Crystal record: Ba2EuSm4O9 (R3)

The starting structure is that of Ba3Y4O9 (R3), with the Ba on one of its sites replaced by Eu, and Y replaced by Sm.

VASP relaxed the atoms and the lattice in PBE+U, with PBE PAW potentials (O, Ba_sv_GW, Sm_3, Eu), a 520 eV cutoff, Gaussian smearing of 0.05 eV, U = 6 eV on Eu f and 5×5×5 k-points along the computed cell's own vectors. The spins are collinear and spin–orbit coupling is left out, so no moment has an orbital part. An atom's moment is the part within a sphere round it, so the atoms' moments needn't add up to the cell's.

Computing times, on virtual CPUs of a shared server
Method | k-points | Work | Runs | Total CPU time
PBE+U (VASP) | 5×5×5 | 1 cell of 16 atoms, relaxed | 4 | 3.3 h
A total includes any relaxation, mostly from another method's geometry, and further runs for band edges, spin states, other properties or references, whose cells and meshes can differ.

The 4f electrons of Sm are frozen in the core, as in Sm³⁺, so no computed moment includes theirs. By Hund's rules the free ion has 0.71 μB, from spin and orbit together, and a crystal's field can lower that. The PBE+U formation energy is against the pure elements, each relaxed by the same method. It includes the fitted corrections of Wang et al. (2021) that the Materials Project uses: −0.687 eV for each O. In a test on known compounds, such values lay typically 0.05 eV per atom from measured enthalpies, and over 0.18 in one case of ten. It doesn't show whether the crystal is stable against other compounds.

The crystal is trigonal, R3 (No. 146, hexagonal axes), with a = 6.187 Å, c = 26.187 Å. These and the sites are of the conventional cell, and the computed one has 16 atoms.

Element | Site | Position | Spin moment in PBE+U, without the 4f electrons of Sm (μB)
O | 9b | 0.2968, 0.3519, 0.3056 | −0.02
O | 9b | 0.2331, 0.3217, 0.1940 | 0.00
O | 9b | 0.3342, 0.0847, 0.0839 | −0.01
Ba | 3a | 0, 0, 0.4281 | 0.00
Ba | 3a | 0, 0, 0.8366 | 0.00
Sm | 3a | 0, 0, 0.6993 | 0.01
Sm | 3a | 0, 0, 0.2646 | 0.00
Sm | 3a | 0, 0, 0.1360 | 0.00
Sm | 3a | 0, 0, 0.5744 | 0.00
Eu | 3a | 0, 0, 0.0073 | 6.72

Property | Method and value
Net spin moment of the 16-atom cell, without the 4f electrons of Sm | PBE+U gives 7.00 μB
Formation energy | PBE+U gives −3.488 eV/atom
Volume | PBE+U gives 18.09 Å³ per atom

In PBE+U the state given has parallel spins, and a gap at the computed k-points. Its spins started with sizes of 7 μB on Eu. The crystal was relaxed from a start with parallel spins. No other order was tried, so the true one is left open. The relaxation kept the symmetry of the atoms and their starting spins. Any distortions of under 0.02 Å were then averaged out.